Relaxed structures: HfZrTiN3

Biaxial strain was applied to HfZrTiN3 in the (100) plane. Positive strain is tensile. The atoms and the rest of the lattice relaxed, so that the only stress is the imposed one.

HfZrTiN3 (I4mm), +0.75% biaxial strain in the (100) plane, relaxed in PBEsol (VASP):
{"group": "Imm2", "cell": {"a": 3.124, "b": 3.164, "c": 13.422}, "sites": [["Hf", "2b", 0, 0.5, 0.6719], ["N", "2b", 0, 0.5, 0.169], ["N", "2b", 0, 0.5, 0.5007], ["N", "2b", 0, 0.5, 0.8305], ["Ti", "2b", 0, 0.5, 0.3352], ["Zr", "2b", 0, 0.5, 0.9927]]}

HfZrTiN3 (I4mm), +1.5% biaxial strain in the (100) plane, relaxed in PBEsol (VASP):
{"group": "Imm2", "cell": {"a": 3.109, "b": 3.187, "c": 13.522}, "sites": [["Hf", "2a", 0, 0, 0.6724], ["N", "2a", 0, 0, 0.1689], ["N", "2a", 0, 0, 0.501], ["N", "2a", 0, 0, 0.8304], ["Ti", "2a", 0, 0, 0.3352], ["Zr", "2a", 0, 0, 0.9922]]}

HfZrTiN3 (I4mm), +2.25% biaxial strain in the (100) plane, relaxed in PBEsol (VASP):
{"group": "Imm2", "cell": {"a": 3.094, "b": 3.211, "c": 13.622}, "sites": [["Hf", "2a", 0, 0, 0.6729], ["N", "2a", 0, 0, 0.1687], ["N", "2a", 0, 0, 0.5013], ["N", "2a", 0, 0, 0.8302], ["Ti", "2a", 0, 0, 0.3353], ["Zr", "2a", 0, 0, 0.9916]]}

HfZrTiN3 (I4mm), +2.25% biaxial strain in the (100) plane, other dimensions held, relaxed in PBEsol (VASP):
{"group": "Imm2", "cell": {"a": 3.14, "b": 3.211, "c": 13.622}, "sites": [["Hf", "2b", 0, 0.5, 0.6728], ["N", "2b", 0, 0.5, 0.1689], ["N", "2b", 0, 0.5, 0.501], ["N", "2b", 0, 0.5, 0.8303], ["Ti", "2b", 0, 0.5, 0.3352], ["Zr", "2b", 0, 0.5, 0.9918]]}
